Relaxed structures: Li2PtOsO6

In Li2PtOsO6, one Os atom in 4 was replaced by V, Nb or Ta. All runs used one cell of 40 atoms, in which the atoms and the lattice relaxed.

V substituting for Os in Li2PtOsO6 (R-3), 1 in 4, relaxed in PBE (VASP):
{"group": "R-3", "cell": {"a": 10.192, "c": 13.381}, "sites": [["Li", "6c", 0, 0, 0.2019], ["Li", "18f", 0.007, 0.5008, 0.7178], ["O", "18f", 0.004, 0.3208, 0.2532], ["O", "18f", 0.0041, 0.8231, 0.2533], ["O", "18f", 0.0189, 0.8579, 0.9198], ["O", "18f", 0.0192, 0.1759, 0.4167], ["Os", "9e", 0, 0.5, 0], ["Pt", "3b", 0, 0, 0.5], ["Pt", "9d", 0, 0.5, 0.5], ["V", "3a", 0, 0, 0]]}

Nb substituting for Os in Li2PtOsO6 (R-3), 1 in 4, relaxed in PBE (VASP):
{"group": "R-3", "cell": {"a": 10.301, "c": 13.403}, "sites": [["Li", "6c", 0, 0, 0.2095], ["Li", "18f", 0.0026, 0.5005, 0.7744], ["Nb", "3a", 0, 0, 0], ["O", "18f", 0.0081, 0.3214, 0.2506], ["O", "18f", 0.0082, 0.8223, 0.2511], ["O", "18f", 0.0137, 0.852, 0.9138], ["O", "18f", 0.0204, 0.1766, 0.4178], ["Os", "9e", 0, 0.5, 0], ["Pt", "3b", 0, 0, 0.5], ["Pt", "9d", 0, 0.5, 0.5]]}

Ta substituting for Os in Li2PtOsO6 (R-3), 1 in 4, relaxed in PBE (VASP):
{"group": "R-3", "cell": {"a": 10.301, "c": 13.412}, "sites": [["Li", "6c", 0, 0, 0.2105], ["Li", "18f", 0.0021, 0.5003, 0.7752], ["O", "18f", 0.0079, 0.822, 0.2513], ["O", "18f", 0.0082, 0.3213, 0.2505], ["O", "18f", 0.0129, 0.8512, 0.9136], ["O", "18f", 0.0205, 0.1767, 0.4178], ["Os", "9e", 0, 0.5, 0], ["Pt", "3b", 0, 0, 0.5], ["Pt", "9d", 0, 0.5, 0.5], ["Ta", "3a", 0, 0, 0]]}
